Crystal record: AgGaCl3Br (P1)

The starting structure is a calculated one from the Open Quantum Materials Database.

Method
PBEsol: plane-wave DFT (VASP), gave the structure
HSE06: hybrid DFT (VASP), at the PBEsol geometry
r2SCAN: meta-GGA DFT (VASP), relaxed for itself

Computing times, on virtual CPUs of a shared Intel Xeon server
Method | k-points | One run
PBEsol (VASP) | 5×5×5 | 3.6 min on 1 CPU
r2SCAN (VASP) | 5×5×5 | 2.9 min on 12 CPUs
HSE06 (VASP) | 3×3×3 | 2.5 min on 12 CPUs
DD-PBE0 (VASP) | 3×3×3 | 3.5 min on 12 CPUs
One run is the wall time to compute the 6-atom cell from scratch, at fixed geometry with those k-points, plus any analysis of its bands, orbitals and charges, which differs between methods. One run of DD-PBE0 (VASP) leaves out the run for its permittivity.

The formation energy's elemental references include the Br2 molecule.

Properties
Property | PBEsol | HSE06 | r2SCAN
Band gap (eV) | 3.01 | 4.58 | 3.57
Formation energy (eV/atom) | −0.908 | n/a | n/a
Volume per atom (Å³) | 29.27 | n/a | 29.78
Mean static permittivity | 5.4 | n/a | n/a
Bulk modulus (GPa) | 6 | n/a | 8

In PBEsol the gap is nearly direct; the valence edge is mainly Ag d and Br p. The hybrid DD-PBE0 in the program VASP disagrees on the band gap, giving 5.89 eV. The machine-learned potential SevenNet-l3i5 has no result, as it relaxes the parent to another structure.

Stability
At 0 K, PBEsol finds no imaginary vibration at the zone centre.

Structure
The crystal is triclinic (P1). Its primitive cell in POSCAR format:
AgGaCl3Br
1.0
5.8397 -0.0438 0.0294
-0.0702 5.8085 0.0235
-2.7781 -2.8561 5.1518
Cl Ga Br Ag
3 1 1 1
Direct
0.1602 0.6393 0.7452
0.3604 0.4216 0.2606
0.8946 0.823 0.2531
0.2455 0.7474 0.4964
0.5802 0.1293 0.7393
0.9936 0.0038 0.9959